Monoclinic Cd2Zn4S2Te3Se from first principles

Cd2Zn4S2Te3Se was modelled from CdZn2STe2 (P3m1; itself made from ZnTe by substitution) by replacing 25% of the Te by Se in an ordered pattern.

How was it computed?
We optimised the atoms and lattice with plane-wave HSE06 in VASP, keeping the symmetry. For comparison we relaxed it with r2SCAN (VASP).

Computing times, on virtual CPUs of a shared Intel Xeon server
Method | k-points | One run
HSE06 (VASP) | 3×3×3 | 10 min on 16 CPUs
r2SCAN (VASP) | 5×5×5 | 5.1 min on 8 CPUs
mTASK (VASP) | 5×5×5 | 7.6 min on 4 CPUs
r2SCANh (VASP) | 3×3×3 | 6.9 min on 16 CPUs
One run is the wall time to compute the 12-atom cell from scratch, at fixed geometry with those k-points, plus any analysis of its bands, orbitals and charges, which differs between methods. Semilocal runs correct the energies, forces and stresses of HSE06 (VASP) for a coarse k-mesh, and a single run's time leaves them out.

Spin-orbit coupling is left out of the properties listed below, though the crystal holds Te. The formation energy's elemental references include the S8 molecule. The HSE06 k-mesh is coarse, which can put its gap about 0.1 eV off.

Where are the atoms?
The crystal is monoclinic (Cm). Its primitive cell in POSCAR format:
Cd2Zn4S2Te3Se
1.0
-2.1188 3.6698 0
-6.3523 -3.6675 0.0005
2.1161 3.6683 10.3295
S Zn Cd Se Te
2 4 2 1 3
Direct
0.6323 0.3651 0.7354
0.133 0.87 0.734
0.7456 0.2412 0.5088
0.2467 0.7655 0.5066
0.9062 0.7627 0.1876
0.414 0.2507 0.172
0.0921 0.2429 0.8158
0.5946 0.7378 0.8108
0.786 0.8801 0.428
0.2871 0.3798 0.4258
0.4564 0.8729 0.0871
0.956 0.3813 0.088

What does the calculation predict?
Property | Method and value
Band gap (eV) | HSE06 gives 1.60, r2SCAN gives 1.16
Formation energy (eV/atom) | HSE06 gives −0.699, r2SCAN gives −0.691
Volume per atom (Å³) | HSE06 gives 26.76, r2SCAN gives 26.46

In HSE06 the gap is direct in this ordered cell; the valence edge is mainly Te p. mTASK in the program VASP disagrees on the band gap, giving 2.16 eV. PBEsol in the program GPAW disagrees on the band gap, giving 0.67 eV.

What is known of its stability?
At 0 K, the machine-learned potential PET-MAD-S 1.6 finds no imaginary vibration in a supercell of 24 atoms. Its HSE06 energy of mixing from CdZn2STe2 and CdZn2SSe2 in the P3m1 structure is +5 meV/atom.